Computed properties of Hf2S3Se (R3m)

This crystal was derived from Mo2S3Se (R3m; itself made from MoS2 by substitution) by replacing Mo by Hf.

How was it computed?
Structure relaxed by r2SCAN+D3(BJ) in a DFT program. Also run on that structure: the hybrid HSE06+D3(BJ). Relaxed separately: rVV10.

Computing times, on virtual CPUs of a shared Intel Xeon server
Method | k-points | One run
r2SCAN+D3(BJ) | 10×10×10 | 2.5 min on 12 CPUs
rVV10 | 10×10×10 | 3.1 min on 6 CPUs
r2SCAN | 10×10×10 | 7 min on 2 CPUs
HSE06+D3(BJ) | 6×6×6 | 2.9 min on 12 CPUs
One run is the wall time to compute the 12-atom cell from scratch, at fixed geometry with those k-points, plus any analysis of its bands, orbitals and charges, which differs between methods.

The formation energy's elemental references include the S8 molecule.

Where are the atoms?
The crystal is trigonal (R3m). Its primitive cell in extended XYZ format, in Å:
12
Lattice="-3.5543 0 0 1.7771 -3.0781 0 1.7771 1.026 25.0546" pbc="T T T"
S 0 0 10.991
S 0 0 14.086
S 0 -2.052 20.448
S 1.777 -1.026 23.505
S 0 -2.052 1.544
S -1.777 -1.026 4.611
Se 0 -2.052 17.219
Se -1.777 -1.026 7.841
Hf 0 0 0
Hf 0 -2.052 6.121
Hf 1.777 -1.026 12.541
Hf 0 0 18.944

What does the calculation predict?
Property | r2SCAN+D3(BJ) | HSE06+D3(BJ) | rVV10
Band gap (eV) | 0.44 | 0.91 | 0.14
Formation energy (eV/atom) | −1.574 | n/a | −1.379
Volume per atom (Å³) | 22.84 | n/a | 23.26

In r2SCAN+D3(BJ) the gap is indirect; the valence edge is mainly S p and Se p; the conduction edge is mainly Hf d.